Relaxed structures: Ta3Os

A uniaxial stress strained Ta3Os along [110]. Positive strain is tensile. The atoms and the rest of the lattice relaxed, so that the only stress is the imposed one.

Ta3Os (Pm-3n), relaxed in mBEEF (VASP):
{"group": "Pm-3n", "cell": {"a": 5.08}, "sites": [["Os", "2a", 0, 0, 0], ["Ta", "6c", 0, 0.5, 0.25]]}

Ta3Os (Pm-3n), -1.5% uniaxial strain along [110], relaxed in r2SCAN (VASP):
{"group": "Cccm", "cell": {"a": 7.165, "b": 7.332, "c": 5.154}, "sites": [["Os", "4e", 0.25, 0.25, 0], ["Ta", "4b", 0, 0.5, 0.25], ["Ta", "8l", 0.1243, 0.1257, 0.5]]}

Ta3Os (Pm-3n), -1.5% uniaxial strain along [110], relaxed in PBEsol (VASP):
{"group": "Cccm", "cell": {"a": 7.124, "b": 7.292, "c": 5.124}, "sites": [["Os", "4e", 0.25, 0.25, 0], ["Ta", "4b", 0, 0.5, 0.25], ["Ta", "8l", 0.1244, 0.1256, 0.5]]}

Ta3Os (Pm-3n), -1.5% uniaxial strain along [110], relaxed in mBEEF (VASP):
{"group": "Cccm", "cell": {"a": 7.076, "b": 7.245, "c": 5.089}, "sites": [["Os", "4e", 0.25, 0.25, 0], ["Ta", "4b", 0, 0.5, 0.25], ["Ta", "8l", 0.1243, 0.1257, 0.5]]}

Ta3Os (Pm-3n), -0.75% uniaxial strain along [110], relaxed in r2SCAN (VASP):
{"group": "Cccm", "cell": {"a": 7.219, "b": 7.302, "c": 5.149}, "sites": [["Os", "4e", 0.25, 0.25, 0], ["Ta", "4b", 0, 0.5, 0.25], ["Ta", "8l", 0.1246, 0.1254, 0.5]]}

Ta3Os (Pm-3n), -0.75% uniaxial strain along [110], relaxed in PBEsol (VASP):
{"group": "Cccm", "cell": {"a": 7.178, "b": 7.262, "c": 5.119}, "sites": [["Os", "4e", 0.25, 0.25, 0], ["Ta", "4b", 0, 0.5, 0.25], ["Ta", "8l", 0.1247, 0.1253, 0.5]]}

Ta3Os (Pm-3n), -0.75% uniaxial strain along [110], relaxed in mBEEF (VASP):
{"group": "Cccm", "cell": {"a": 7.13, "b": 7.214, "c": 5.084}, "sites": [["Os", "4e", 0.25, 0.25, 0], ["Ta", "4b", 0, 0.5, 0.25], ["Ta", "8l", 0.1246, 0.1253, 0.5]]}

Ta3Os (Pm-3n), +0.75% uniaxial strain along [110], relaxed in r2SCAN (VASP):
{"group": "Cccm", "cell": {"a": 7.246, "b": 7.328, "c": 5.138}, "sites": [["Os", "4e", 0.25, 0.25, 0], ["Ta", "4b", 0, 0.5, 0.25], ["Ta", "8l", 0.1246, 0.1254, 0.5]]}

Ta3Os (Pm-3n), +0.75% uniaxial strain along [110], relaxed in PBEsol (VASP):
{"group": "Cccm", "cell": {"a": 7.203, "b": 7.287, "c": 5.109}, "sites": [["Os", "4e", 0.25, 0.25, 0], ["Ta", "4b", 0, 0.5, 0.25], ["Ta", "8l", 0.1247, 0.1253, 0.5]]}

Ta3Os (Pm-3n), +0.75% uniaxial strain along [110], relaxed in mBEEF (VASP):
{"group": "Cccm", "cell": {"a": 7.154, "b": 7.237, "c": 5.075}, "sites": [["Os", "4e", 0.25, 0.25, 0], ["Ta", "4b", 0, 0.5, 0.25], ["Ta", "8l", 0.1247, 0.1254, 0.5]]}

Ta3Os (Pm-3n), +1.5% uniaxial strain along [110], relaxed in r2SCAN (VASP):
{"group": "Cccm", "cell": {"a": 7.218, "b": 7.383, "c": 5.133}, "sites": [["Os", "4e", 0.25, 0.25, 0], ["Ta", "4b", 0, 0.5, 0.25], ["Ta", "8l", 0.1243, 0.1258, 0.5]]}

Ta3Os (Pm-3n), +1.5% uniaxial strain along [110], relaxed in PBEsol (VASP):
{"group": "Cccm", "cell": {"a": 7.175, "b": 7.341, "c": 5.104}, "sites": [["Os", "4e", 0.25, 0.25, 0], ["Ta", "4b", 0, 0.5, 0.25], ["Ta", "8l", 0.1244, 0.1256, 0.5]]}

Ta3Os (Pm-3n), +1.5% uniaxial strain along [110], relaxed in mBEEF (VASP):
{"group": "Cccm", "cell": {"a": 7.125, "b": 7.291, "c": 5.07}, "sites": [["Os", "4e", 0.25, 0.25, 0], ["Ta", "4b", 0, 0.5, 0.25], ["Ta", "8l", 0.1243, 0.1257, 0.5]]}

Ta3Os (Pm-3n), +1.5% uniaxial strain along [110], other dimensions held, relaxed in r2SCAN (VASP):
{"group": "Cccm", "cell": {"a": 7.274, "b": 7.383, "c": 5.143}, "sites": [["Os", "4e", 0.25, 0.25, 0], ["Ta", "4b", 0, 0.5, 0.25], ["Ta", "8l", 0.1245, 0.1255, 0.5]]}

Ta3Os (Pm-3n), +1.5% uniaxial strain along [110], other dimensions held, relaxed in PBEsol (VASP):
{"group": "Cccm", "cell": {"a": 7.232, "b": 7.341, "c": 5.114}, "sites": [["Os", "4e", 0.25, 0.25, 0], ["Ta", "4b", 0, 0.5, 0.25], ["Ta", "8l", 0.1246, 0.1255, 0.5]]}

Ta3Os (Pm-3n), +1.5% uniaxial strain along [110], other dimensions held, relaxed in mBEEF (VASP):
{"group": "Cccm", "cell": {"a": 7.184, "b": 7.291, "c": 5.08}, "sites": [["Os", "4e", 0.25, 0.25, 0], ["Ta", "4b", 0, 0.5, 0.25], ["Ta", "8l", 0.1245, 0.1255, 0.5]]}
